Relaxed structures: GeSe2

The crystal structure of GeSe2 was changed from I-42d to octahedral (1T) or pyrite. The composition was held, and the atoms and the lattice relaxed within each structure's symmetry.

GeSe2 (I-42d), relaxed in rVV10:
{"group": "I-42d", "cell": {"a": 5.71, "c": 10.167}, "sites": [["Ge", "4a", 0, 0, 0], ["Se", "8d", 0.2387, 0.75, 0.625]]}

GeSe2 (P-3m1), relaxed in rVV10:
{"group": "P-3m1", "cell": {"a": 3.711, "c": 5.931}, "sites": [["Ge", "1a", 0, 0, 0], ["Se", "2d", "1/3", "2/3", 0.2587]]}

GeSe2 (Pa-3), relaxed in rVV10:
{"group": "Pa-3", "cell": {"a": 6.809}, "sites": [["Ge", "4a", 0, 0, 0], ["Se", "8c", 0.103, 0.603, 0.897]]}
